Computed properties of VNbSe4 (P2/m)

The starting structure is that of VTe2 (P-3m1), with Te replaced by Se and half of the V replaced by Nb in one ordered arrangement.

Method
We optimised the atoms and lattice with plane-wave PBE+D3(BJ) in GPAW, keeping the symmetry.

Computing times, on virtual CPUs of a shared server
Method | k-points | One run
PBE+D3(BJ) (GPAW) | 6×10×6 | 4.7 min on 8 CPUs
One run is the wall time to compute the 6-atom cell from scratch, at fixed geometry with those k-points, plus any analysis of its bands, orbitals and charges, which differs between methods.

The density of states is a broadened average over interpolated bands, and can be 20% or more from the value at the Fermi level itself. The spins were started parallel, and another order may lie lower.

Structure
The crystal is monoclinic, P2/m (No. 10), with a = 5.861 Å, b = 3.385 Å, c = 6.014 Å, β = 90.0°. Its sites are V 1e (1/2, 1/2, 0); Se 2m (0.657, 0, 0.264), 2n (0.175, 1/2, 0.275); Nb 1a (0, 0, 0).

Properties
Formation energy (eV/atom): PBE+D3(BJ) gives −0.755
Spin moment per atom (μB): PBE+D3(BJ) gives 0.17
Volume per atom (Å³): PBE+D3(BJ) gives 19.89
Density of states at E_F (states/eV per atom): PBE+D3(BJ) gives 0.54

It has no band gap in PBE+D3(BJ), and the states at the Fermi level are mainly V d and Nb d.